Relaxed structures: WCo

Films of WCo with (10-10) faces were cut to different thicknesses. Each has the bulk's composition, and bare surfaces. Indices refer to the conventional cell of the ordered crystal (R-3m). On the cubic axes of the simpler crystal in which Co and W aren't told apart, (10-10) is of the type {211}. The in-plane lattice was held at the bulk's, and all atoms relaxed.

WCo (R-3m), spin-polarized, relaxed in r2SCAN:
{"group": "R-3m", "cell": {"a": 2.689, "c": 13.164}, "sites": [["Co", "3a", 0, 0, 0], ["W", "3b", 0, 0, 0.5]]}

The (10-10) surface of WCo (R-3m), 3.9 Å film, spin-polarized, relaxed in r2SCAN:
10
Lattice="13.1646 0 0 0 2.6887 0 0 0 16.0906" pbc="T T F"
Co 4.512 1.344 6.691
W 10.945 1.344 6.731
W 2.128 0 7.163
Co 8.806 0 7.49
Co 0 1.344 8.045
W 6.582 1.344 8.045
Co 4.359 0 8.601
W 11.036 0 8.928
W 2.22 1.344 9.36
Co 8.652 1.344 9.399

The (10-10) surface of WCo (R-3m), 3.9 Å film, spin-polarized, relaxed in PBEsol:
10
Lattice="12.7092 0 0 0 2.6764 0 0 0 16.0906" pbc="T T F"
Co 4.316 1.338 6.734
W 10.657 1.338 6.713
W 2.186 0 7.159
Co 8.544 0 7.417
Co 0 1.338 8.045
W 6.355 1.338 8.045
Co 4.165 0 8.673
W 10.523 0 8.932
W 2.052 1.338 9.378
Co 8.394 1.338 9.356

The (10-10) surface of WCo (R-3m), 4.6 Å film, spin-polarized, relaxed in r2SCAN:
12
Lattice="13.1646 0 0 0 2.6887 0 0 0 16.8632" pbc="T T F"
W 10.673 1.344 6.489
W 1.88 0 7.304
Co 12.869 1.344 7.339
Co 8.731 0 7.438
Co 4.14 1.344 7.627
W 6.637 1.344 8.042
W 10.916 0 8.822
Co 0.248 0 9.237
Co 8.822 1.344 9.425
Co 4.684 0 9.524
W 2.509 1.344 9.56
W 6.88 0 10.374

The (10-10) surface of WCo (R-3m), 4.6 Å film, spin-polarized, relaxed in PBEsol:
12
Lattice="12.7092 0 0 0 2.6764 0 0 0 16.8632" pbc="T T F"
W 10.259 1.338 6.385
Co 12.426 1.338 7.21
W 1.809 0 7.266
Co 8.402 0 7.439
Co 3.943 1.338 7.725
W 6.362 1.338 8.136
W 10.584 0 8.727
Co 0.293 0 9.138
Co 8.544 1.338 9.424
W 2.428 1.338 9.597
Co 4.519 0 9.653
W 6.687 0 10.478

The (10-10) surface of WCo (R-3m), 5.4 Å film, spin-polarized, relaxed in r2SCAN:
14
Lattice="13.1646 0 0 0 2.6887 0 0 0 17.6358" pbc="T T F"
Co 4 1.344 6.707
W 10.272 1.344 6.654
W 6.339 1.344 7.643
W 2.023 0 7.663
Co 12.882 1.344 7.657
Co 8.477 0 7.902
Co 4.388 0 8.818
W 10.97 0 8.818
Co 0.3 0 9.734
W 6.753 0 9.973
W 2.438 1.344 9.992
Co 9.059 1.344 9.979
Co 4.777 1.344 10.929
W 11.669 1.344 10.982

The (10-10) surface of WCo (R-3m), 5.4 Å film, spin-polarized, relaxed in PBEsol:
14
Lattice="12.7092 0 0 0 2.6764 0 0 0 17.6358" pbc="T T F"
W 10.015 1.338 6.629
Co 3.787 1.338 6.802
W 6.094 1.338 7.575
Co 12.443 1.338 7.645
W 1.904 0 7.719
Co 8.192 0 7.881
Co 4.236 0 8.818
W 10.591 0 8.818
Co 0.281 0 9.755
W 6.569 0 9.917
Co 8.739 1.338 9.99
W 2.379 1.338 10.061
Co 4.686 1.338 10.834
W 11.167 1.338 11.007

The (10-10) surface of WCo (R-3m), 6.2 Å film, spin-polarized, relaxed in r2SCAN:
16
Lattice="13.1646 0 0 0 2.6887 0 0 0 18.4085" pbc="T T F"
W 1.484 0 6.924
W 10.928 1.344 6.883
Co 3.88 1.344 7.062
Co 8.806 0 7.513
W 6.646 1.344 7.975
Co 12.925 1.344 8.195
Co 4.562 0 8.906
W 2.367 1.344 9.135
W 10.797 0 9.273
Co 8.602 1.344 9.502
Co 0.24 0 10.214
W 6.519 0 10.433
Co 4.358 1.344 10.895
Co 9.285 0 11.346
W 2.237 0 11.526
W 11.68 1.344 11.484

The (10-10) surface of WCo (R-3m), 6.2 Å film, spin-polarized, relaxed in PBEsol:
16
Lattice="12.7092 0 0 0 2.6764 0 0 0 18.4085" pbc="T T F"
W 10.627 1.338 6.794
W 1.528 0 6.954
Co 3.658 1.338 7.127
Co 8.528 0 7.427
W 6.36 1.338 7.932
Co 12.489 1.338 8.172
Co 4.444 0 9
W 10.399 0 9.215
W 2.311 1.338 9.194
Co 8.265 1.338 9.408
Co 0.22 0 10.236
W 6.349 0 10.476
Co 4.181 1.338 10.981
Co 9.051 0 11.281
W 11.181 1.338 11.455
W 2.082 0 11.614
